Relaxed structures: Bi2Ti4O11

A uniaxial stress strained Bi2Ti4O11 along [010]. Positive strain is tensile. The atoms and the rest of the lattice relaxed, so that the only stress is the imposed one.

Bi2Ti4O11 (C2/m), -1% uniaxial strain along [010], relaxed in HSE06:
{"group": "C2/m", "cell": {"a": 14.767, "b": 3.723, "c": 10.204, "beta": 132.78}, "sites": [["Bi", "4i", 0.1116, 0.5, 0.8605], ["O", "2a", 0, 0, 0], ["O", "4i", 0.0629, 0, 0.6659], ["O", "4i", 0.1216, 0, 0.3515], ["O", "4i", 0.1481, 0.5, 0.5721], ["O", "4i", 0.2011, 0.5, 0.2424], ["O", "4i", 0.2095, 0, 0.0497], ["Ti", "4i", 0.1184, 0, 0.5323], ["Ti", "4i", 0.1596, 0, 0.2189]]}

Bi2Ti4O11 (C2/m), -1% uniaxial strain along [010], relaxed in PBEsol:
{"group": "C2/m", "cell": {"a": 14.72, "b": 3.728, "c": 10.182, "beta": 132.75}, "sites": [["Bi", "4i", 0.1095, 0.5, 0.8602], ["O", "2a", 0, 0, 0], ["O", "4i", 0.0634, 0, 0.6675], ["O", "4i", 0.1226, 0, 0.352], ["O", "4i", 0.1466, 0.5, 0.571], ["O", "4i", 0.201, 0.5, 0.24], ["O", "4i", 0.2089, 0, 0.0504], ["Ti", "4i", 0.1182, 0, 0.5316], ["Ti", "4i", 0.1611, 0, 0.2179]]}

Bi2Ti4O11 (C2/m), -1% uniaxial strain along [010], relaxed in r2SCAN:
{"group": "C2/m", "cell": {"a": 14.772, "b": 3.739, "c": 10.207, "beta": 132.75}, "sites": [["Bi", "4i", 0.1106, 0.5, 0.8608], ["O", "2a", 0, 0, 0], ["O", "4i", 0.0631, 0, 0.6674], ["O", "4i", 0.1237, 0, 0.3532], ["O", "4i", 0.1466, 0.5, 0.5714], ["O", "4i", 0.201, 0.5, 0.2404], ["O", "4i", 0.2097, 0, 0.0505], ["Ti", "4i", 0.1181, 0, 0.5315], ["Ti", "4i", 0.1608, 0, 0.2182]]}

Bi2Ti4O11 (C2/m), -0.5% uniaxial strain along [010], relaxed in HSE06:
{"group": "C2/m", "cell": {"a": 14.74, "b": 3.741, "c": 10.181, "beta": 132.8}, "sites": [["Bi", "4i", 0.1114, 0.5, 0.8599], ["O", "2a", 0, 0, 0], ["O", "4i", 0.063, 0, 0.6663], ["O", "4i", 0.1225, 0, 0.3524], ["O", "4i", 0.1475, 0.5, 0.5719], ["O", "4i", 0.2009, 0.5, 0.2422], ["O", "4i", 0.2093, 0, 0.0495], ["Ti", "4i", 0.119, 0, 0.533], ["Ti", "4i", 0.1601, 0, 0.2189]]}

Bi2Ti4O11 (C2/m), -0.5% uniaxial strain along [010], relaxed in PBEsol:
{"group": "C2/m", "cell": {"a": 14.698, "b": 3.747, "c": 10.162, "beta": 132.79}, "sites": [["Bi", "4i", 0.1093, 0.5, 0.8597], ["O", "2a", 0, 0, 0], ["O", "4i", 0.0635, 0, 0.668], ["O", "4i", 0.1235, 0, 0.353], ["O", "4i", 0.1459, 0.5, 0.5708], ["O", "4i", 0.2007, 0.5, 0.2397], ["O", "4i", 0.2087, 0, 0.0501], ["Ti", "4i", 0.1187, 0, 0.5324], ["Ti", "4i", 0.1616, 0, 0.2181]]}

Bi2Ti4O11 (C2/m), -0.5% uniaxial strain along [010], relaxed in r2SCAN:
{"group": "C2/m", "cell": {"a": 14.748, "b": 3.758, "c": 10.186, "beta": 132.77}, "sites": [["Bi", "4i", 0.1104, 0.5, 0.8603], ["O", "2a", 0, 0, 0], ["O", "4i", 0.0632, 0, 0.6679], ["O", "4i", 0.1246, 0, 0.3542], ["O", "4i", 0.1459, 0.5, 0.5711], ["O", "4i", 0.2008, 0.5, 0.2401], ["O", "4i", 0.2096, 0, 0.0503], ["Ti", "4i", 0.1186, 0, 0.5323], ["Ti", "4i", 0.1613, 0, 0.2183]]}

Bi2Ti4O11 (C2/m), +0.5% uniaxial strain along [010], relaxed in HSE06:
{"group": "C2/m", "cell": {"a": 14.691, "b": 3.779, "c": 10.136, "beta": 132.82}, "sites": [["Bi", "4i", 0.1111, 0.5, 0.8588], ["O", "2a", 0, 0, 0], ["O", "4i", 0.0631, 0, 0.6671], ["O", "4i", 0.1241, 0, 0.3541], ["O", "4i", 0.1465, 0.5, 0.5717], ["O", "4i", 0.2006, 0.5, 0.2417], ["O", "4i", 0.2089, 0, 0.0491], ["Ti", "4i", 0.1199, 0, 0.5345], ["Ti", "4i", 0.161, 0, 0.219]]}

Bi2Ti4O11 (C2/m), +0.5% uniaxial strain along [010], relaxed in PBEsol:
{"group": "C2/m", "cell": {"a": 14.653, "b": 3.784, "c": 10.115, "beta": 132.84}, "sites": [["Bi", "4i", 0.1091, 0.5, 0.8591], ["O", "2a", 0, 0, 0], ["O", "4i", 0.0636, 0, 0.6689], ["O", "4i", 0.1255, 0, 0.3552], ["O", "4i", 0.1447, 0.5, 0.5703], ["O", "4i", 0.2001, 0.5, 0.2387], ["O", "4i", 0.2085, 0, 0.0497], ["Ti", "4i", 0.1196, 0, 0.5341], ["Ti", "4i", 0.1627, 0, 0.2184]]}

Bi2Ti4O11 (C2/m), +0.5% uniaxial strain along [010], relaxed in r2SCAN:
{"group": "C2/m", "cell": {"a": 14.702, "b": 3.795, "c": 10.143, "beta": 132.82}, "sites": [["Bi", "4i", 0.1101, 0.5, 0.8595], ["O", "2a", 0, 0, 0], ["O", "4i", 0.0633, 0, 0.6687], ["O", "4i", 0.1263, 0, 0.356], ["O", "4i", 0.1449, 0.5, 0.5707], ["O", "4i", 0.2003, 0.5, 0.2394], ["O", "4i", 0.2093, 0, 0.0498], ["Ti", "4i", 0.1195, 0, 0.5339], ["Ti", "4i", 0.1623, 0, 0.2185]]}

Bi2Ti4O11 (C2/m), +1% uniaxial strain along [010], relaxed in HSE06:
{"group": "C2/m", "cell": {"a": 14.667, "b": 3.798, "c": 10.114, "beta": 132.82}, "sites": [["Bi", "4i", 0.111, 0.5, 0.8582], ["O", "2a", 0, 0, 0], ["O", "4i", 0.0632, 0, 0.6675], ["O", "4i", 0.1249, 0, 0.3549], ["O", "4i", 0.1461, 0.5, 0.5716], ["O", "4i", 0.2004, 0.5, 0.2414], ["O", "4i", 0.2088, 0, 0.0489], ["Ti", "4i", 0.1204, 0, 0.5353], ["Ti", "4i", 0.1615, 0, 0.219]]}

Bi2Ti4O11 (C2/m), +1% uniaxial strain along [010], relaxed in PBEsol:
{"group": "C2/m", "cell": {"a": 14.632, "b": 3.803, "c": 10.093, "beta": 132.87}, "sites": [["Bi", "4i", 0.109, 0.5, 0.8589], ["O", "2a", 0, 0, 0], ["O", "4i", 0.0636, 0, 0.6693], ["O", "4i", 0.1263, 0, 0.3561], ["O", "4i", 0.1442, 0.5, 0.5701], ["O", "4i", 0.1998, 0.5, 0.2383], ["O", "4i", 0.2084, 0, 0.0494], ["Ti", "4i", 0.12, 0, 0.5349], ["Ti", "4i", 0.1631, 0, 0.2186]]}

Bi2Ti4O11 (C2/m), +1% uniaxial strain along [010], relaxed in r2SCAN:
{"group": "C2/m", "cell": {"a": 14.68, "b": 3.814, "c": 10.122, "beta": 132.84}, "sites": [["Bi", "4i", 0.11, 0.5, 0.8591], ["O", "2a", 0, 0, 0], ["O", "4i", 0.0634, 0, 0.6691], ["O", "4i", 0.1269, 0, 0.3567], ["O", "4i", 0.1444, 0.5, 0.5705], ["O", "4i", 0.2, 0.5, 0.2391], ["O", "4i", 0.2091, 0, 0.0496], ["Ti", "4i", 0.12, 0, 0.5347], ["Ti", "4i", 0.1627, 0, 0.2187]]}

Bi2Ti4O11 (C2/m), +1% uniaxial strain along [010], other dimensions held, relaxed in HSE06:
{"group": "C2/m", "cell": {"a": 14.714, "b": 3.798, "c": 10.157, "beta": 132.8}, "sites": [["Bi", "4i", 0.1116, 0.5, 0.8576], ["O", "2a", 0, 0, 0], ["O", "4i", 0.063, 0, 0.6666], ["O", "4i", 0.1241, 0, 0.3542], ["O", "4i", 0.1468, 0.5, 0.5722], ["O", "4i", 0.2006, 0.5, 0.2426], ["O", "4i", 0.2085, 0, 0.0486], ["Ti", "4i", 0.1206, 0, 0.5354], ["Ti", "4i", 0.1608, 0, 0.2192]]}

Bi2Ti4O11 (C2/m), +1% uniaxial strain along [010], other dimensions held, relaxed in PBEsol:
{"group": "C2/m", "cell": {"a": 14.675, "b": 3.803, "c": 10.137, "beta": 132.81}, "sites": [["Bi", "4i", 0.1095, 0.5, 0.8578], ["O", "2a", 0, 0, 0], ["O", "4i", 0.0634, 0, 0.6683], ["O", "4i", 0.1255, 0, 0.3552], ["O", "4i", 0.145, 0.5, 0.5708], ["O", "4i", 0.2, 0.5, 0.2397], ["O", "4i", 0.2079, 0, 0.0491], ["Ti", "4i", 0.1203, 0, 0.5348], ["Ti", "4i", 0.1624, 0, 0.2184]]}

Bi2Ti4O11 (C2/m), +1% uniaxial strain along [010], other dimensions held, relaxed in r2SCAN:
{"group": "C2/m", "cell": {"a": 14.725, "b": 3.814, "c": 10.164, "beta": 132.79}, "sites": [["Bi", "4i", 0.1106, 0.5, 0.8582], ["O", "2a", 0, 0, 0], ["O", "4i", 0.0632, 0, 0.6682], ["O", "4i", 0.1261, 0, 0.3559], ["O", "4i", 0.1452, 0.5, 0.5712], ["O", "4i", 0.2003, 0.5, 0.2405], ["O", "4i", 0.2088, 0, 0.0493], ["Ti", "4i", 0.1202, 0, 0.5347], ["Ti", "4i", 0.162, 0, 0.2186]]}
